Relaxed structures: Li3LaCSe

Films of Li3LaCSe with (11-20) faces were cut to different thicknesses. Each has the bulk's composition, and bare surfaces. Indices refer to the conventional cell of the ordered crystal (P3m1). The in-plane lattice was held at the bulk's, and all atoms relaxed.

The (11-20) surface of Li3LaCSe (P3m1), 4.0 Å film, relaxed in PBE (GPAW):
12
Lattice="7.003 0.0001 0 -0.0001 6.8204 0 0 0 15.0167" pbc="T T F"
Li 1.179 2.938 6.388
Li 3.214 4.389 6.401
Se 3.525 1.826 6.455
Li 5.579 3.309 6.595
La 6.254 6.405 6.666
C 1.257 5.006 7.253
C 4.758 5.006 7.764
Li 2.078 3.309 8.422
La 2.753 6.405 8.351
Se 0.024 1.826 8.562
Li 4.68 2.938 8.629
Li 6.716 4.389 8.616

The (11-20) surface of Li3LaCSe (P3m1), 6.1 Å film, relaxed in PBE (GPAW):
18
Lattice="7.003 0.0001 0 -0.0001 6.8204 0 0 0 17.0334" pbc="T T F"
Li 1.892 3.868 5.578
Se 3.928 2.167 5.973
Li 6.343 3.079 6.412
La 5.762 6.321 6.475
C 0.649 4.881 6.857
Li 3.764 4.126 7.266
Li 4.343 1.501 8.517
Se 6.821 1.561 8.517
Li 1.362 3.381 8.517
Li 6.361 4.423 8.517
C 4.539 5.622 8.517
La 1.925 6.243 8.517
Li 3.764 4.126 9.768
C 0.649 4.881 10.177
Li 6.343 3.079 10.621
La 5.762 6.321 10.558
Se 3.928 2.167 11.06
Li 1.892 3.868 11.456

The (11-20) surface of Li3LaCSe (P3m1), 8.1 Å film, relaxed in PBE (GPAW):
24
Lattice="7.003 0.0001 0 -0.0001 6.8204 0 0 0 19.0501" pbc="T T F"
Li 2.133 6.202 5.489
Se 3.504 1.461 6.089
Li 1.26 2.913 6.313
La 5.909 6.055 6.615
Li 5.494 2.826 6.758
C 1.134 4.973 6.84
Li 3.245 3.84 7.208
Se 0.013 1.508 8.257
C 4.825 4.842 8.39
Li 0.077 4.152 8.506
La 2.382 6.184 8.567
Li 5.038 2.787 9.232
Li 1.537 2.787 9.818
Li 3.579 4.152 10.544
La 5.883 6.184 10.483
C 1.324 4.842 10.66
Se 3.514 1.509 10.793
Li 6.747 3.84 11.842
C 4.636 4.973 12.21
Li 1.993 2.826 12.292
La 2.408 6.054 12.435
Li 4.761 2.913 12.737
Se 0.002 1.461 12.962
Li 5.634 6.202 13.561

The (11-20) surface of Li3LaCSe (P3m1), 10.1 Å film, relaxed in PBE (GPAW):
30
Lattice="7.003 0.0001 0 -0.0001 6.8204 0 0 0 21.0668" pbc="T T F"
Li 1.68 4.141 5.073
Se 3.777 2.156 5.925
Li 6.131 3.206 6.515
La 5.935 6.293 6.663
Li 3.442 4.412 6.786
C 0.985 4.899 6.834
Li 1.701 2.858 7.318
Li 4.447 2.832 8.384
C 4.737 5.12 8.409
Se 6.92 1.664 8.513
La 2.258 6.256 8.559
Li 6.987 4.293 8.664
Se 3.52 1.704 10.533
Li 5.792 2.838 10.533
Li 1.352 2.931 10.533
Li 3.466 4.259 10.533
C 1.13 5.122 10.533
La 5.789 6.242 10.533
Li 6.987 4.293 12.403
La 2.258 6.256 12.508
Se 6.92 1.664 12.553
Li 4.447 2.832 12.682
C 4.737 5.12 12.658
Li 1.701 2.858 13.749
C 0.985 4.899 14.233
Li 3.442 4.412 14.281
La 5.935 6.293 14.404
Li 6.131 3.206 14.552
Se 3.777 2.156 15.142
Li 1.68 4.141 15.994
